Relaxed structures: ZrSnS3Se

In ZrSnS3Se, every Sn atom was replaced by Ti, Hf or Pt. Each began in the structure of ZrSnS3Se, and the atoms and the lattice relaxed within its symmetry.

ZrSnS3Se (Cm), relaxed in r2SCAN+D3(BJ) (VASP):
{"group": "Cm", "cell": {"a": 24.741, "b": 3.686, "c": 6.479, "beta": 103.73}, "sites": [["S", "2a", 0.0613, 0, 0.3903], ["S", "2a", 0.1897, 0, 0.8638], ["S", "2a", 0.19, 0.5, 0.3624], ["S", "2a", 0.3095, 0, 0.6485], ["S", "2a", 0.3097, 0.5, 0.1483], ["S", "2a", 0.4398, 0, 0.1057], ["Se", "2a", 0.0665, 0.5, 0.8984], ["Se", "2a", 0.4332, 0.5, 0.5927], ["Sn", "2a", 0.2499, 0, 0.2561], ["Sn", "2a", 0.4979, 0.5, 0.9885], ["Zr", "2a", 0.0028, 0.5, 0.4903], ["Zr", "2a", 0.2497, 0.5, 0.7549]]}

ZrSnS3Se (Cm), relaxed in rev-vdW-DF2 (VASP):
{"group": "Cm", "cell": {"a": 24.501, "b": 3.676, "c": 6.534, "beta": 103.73}, "sites": [["S", "2a", 0.065, 0, 0.3957], ["S", "2a", 0.188, 0, 0.8641], ["S", "2a", 0.1884, 0.5, 0.3669], ["S", "2a", 0.3105, 0, 0.6542], ["S", "2a", 0.3109, 0.5, 0.1449], ["S", "2a", 0.4383, 0, 0.1144], ["Se", "2a", 0.0671, 0.5, 0.9002], ["Se", "2a", 0.4317, 0.5, 0.5811], ["Sn", "2a", 0.2503, 0, 0.2591], ["Sn", "2a", 0.4942, 0.5, 0.9751], ["Zr", "2a", 0.0068, 0.5, 0.4888], ["Zr", "2a", 0.2487, 0.5, 0.7553]]}

ZrTiS3Se (Cm), relaxed in r2SCAN+D3(BJ) (VASP):
{"group": "Cm", "cell": {"a": 24.264, "b": 3.575, "c": 6.19, "beta": 104.51}, "sites": [["S", "2a", 0.0617, 0, 0.7418], ["S", "2a", 0.1888, 0, 0.5068], ["S", "2a", 0.1908, 0.5, 0.0358], ["S", "2a", 0.3092, 0.5, 0.4601], ["S", "2a", 0.3104, 0, 0.9862], ["S", "2a", 0.4408, 0, 0.7907], ["Se", "2a", 0.066, 0.5, 0.2217], ["Se", "2a", 0.4325, 0.5, 0.2561], ["Ti", "2a", 0.25, 0, 0.2468], ["Ti", "2a", 0.4989, 0.5, 0.9972], ["Zr", "2a", 0.0013, 0.5, 0.5105], ["Zr", "2a", 0.2495, 0.5, 0.7463]]}

ZrTiS3Se (Cm), relaxed in rev-vdW-DF2 (VASP):
{"group": "Cm", "cell": {"a": 24.155, "b": 3.555, "c": 6.161, "beta": 104.4}, "sites": [["S", "2a", 0.063, 0, 0.7432], ["S", "2a", 0.1875, 0, 0.5058], ["S", "2a", 0.1897, 0.5, 0.0348], ["S", "2a", 0.3102, 0.5, 0.4608], ["S", "2a", 0.3115, 0, 0.9868], ["S", "2a", 0.4398, 0, 0.7906], ["Se", "2a", 0.0676, 0.5, 0.2236], ["Se", "2a", 0.431, 0.5, 0.2554], ["Ti", "2a", 0.25, 0, 0.2467], ["Ti", "2a", 0.4989, 0.5, 0.9959], ["Zr", "2a", 0.0015, 0.5, 0.5104], ["Zr", "2a", 0.2494, 0.5, 0.7459]]}

ZrHfS3Se (Cm), relaxed in r2SCAN+D3(BJ) (VASP):
{"group": "Cm", "cell": {"a": 24.667, "b": 3.675, "c": 6.362, "beta": 104.9}, "sites": [["Hf", "2a", 0.25, 0, 0.2503], ["Hf", "2a", 0.4992, 0.5, 0.0046], ["S", "2a", 0.0602, 0, 0.3901], ["S", "2a", 0.1901, 0, 0.8604], ["S", "2a", 0.1904, 0.5, 0.3544], ["S", "2a", 0.3097, 0.5, 0.1462], ["S", "2a", 0.3098, 0, 0.6401], ["S", "2a", 0.4401, 0, 0.1024], ["Se", "2a", 0.0666, 0.5, 0.9016], ["Se", "2a", 0.4331, 0.5, 0.6026], ["Zr", "2a", 0.0009, 0.5, 0.4971], ["Zr", "2a", 0.25, 0.5, 0.7503]]}

ZrHfS3Se (Cm), relaxed in rev-vdW-DF2 (VASP):
{"group": "Cm", "cell": {"a": 24.542, "b": 3.663, "c": 6.34, "beta": 104.92}, "sites": [["Hf", "2a", 0.25, 0, 0.2503], ["Hf", "2a", 0.499, 0.5, 0.0046], ["S", "2a", 0.0614, 0, 0.3916], ["S", "2a", 0.189, 0, 0.8588], ["S", "2a", 0.1892, 0.5, 0.3536], ["S", "2a", 0.3109, 0.5, 0.1469], ["S", "2a", 0.311, 0, 0.6418], ["S", "2a", 0.4389, 0, 0.1017], ["Se", "2a", 0.068, 0.5, 0.9028], ["Se", "2a", 0.4317, 0.5, 0.6004], ["Zr", "2a", 0.001, 0.5, 0.4974], ["Zr", "2a", 0.25, 0.5, 0.7503]]}

ZrPtS3Se (Cm), relaxed in rev-vdW-DF2 (VASP):
{"group": "Cm", "cell": {"a": 23.301, "b": 3.641, "c": 5.993, "beta": 102.78}, "sites": [["Pt", "2a", 0.2516, 0, 0.2287], ["Pt", "2a", 0.498, 0.5, 0.0306], ["S", "2a", 0.0741, 0, 0.4022], ["S", "2a", 0.1779, 0, 0.8543], ["S", "2a", 0.1954, 0.5, 0.3365], ["S", "2a", 0.307, 0, 0.6192], ["S", "2a", 0.3173, 0.5, 0.1603], ["S", "2a", 0.4307, 0, 0.0907], ["Se", "2a", 0.0598, 0.5, 0.9164], ["Se", "2a", 0.437, 0.5, 0.6247], ["Zr", "2a", 0.0039, 0.5, 0.4531], ["Zr", "2a", 0.2473, 0.5, 0.7833]]}

ZrPtS3Se (Cm), held on the lattice of ZrSnS3Se, relaxed in r2SCAN+D3(BJ) (VASP):
{"group": "Cm", "cell": {"a": 24.743, "b": 3.686, "c": 6.479, "beta": 103.73}, "sites": [["Pt", "2a", 0.0001, 0, 0.0254], ["Pt", "2a", 0.2494, 0, 0.2363], ["S", "2a", 0.0656, 0, 0.3905], ["S", "2a", 0.1877, 0, 0.8689], ["S", "2a", 0.1982, 0.5, 0.3383], ["S", "2a", 0.3006, 0, 0.6023], ["S", "2a", 0.3064, 0.5, 0.1488], ["S", "2a", 0.4402, 0, 0.1014], ["Se", "2a", 0.0558, 0.5, 0.9156], ["Se", "2a", 0.4447, 0.5, 0.6437], ["Zr", "2a", 0.003, 0.5, 0.4619], ["Zr", "2a", 0.2483, 0.5, 0.7669]]}

ZrPtS3Se (Cm), held on the lattice of ZrSnS3Se, relaxed in rev-vdW-DF2 (VASP):
{"group": "Cm", "cell": {"a": 24.5, "b": 3.676, "c": 6.534, "beta": 103.74}, "sites": [["Pt", "2a", 0.001, 0, 0.0321], ["Pt", "2a", 0.2484, 0, 0.2297], ["S", "2a", 0.0687, 0, 0.3955], ["S", "2a", 0.1845, 0, 0.863], ["S", "2a", 0.1967, 0.5, 0.3353], ["S", "2a", 0.299, 0, 0.5971], ["S", "2a", 0.3076, 0.5, 0.1445], ["S", "2a", 0.4393, 0, 0.1064], ["Se", "2a", 0.0575, 0.5, 0.9172], ["Se", "2a", 0.4456, 0.5, 0.6477], ["Zr", "2a", 0.0043, 0.5, 0.4609], ["Zr", "2a", 0.2474, 0.5, 0.7708]]}
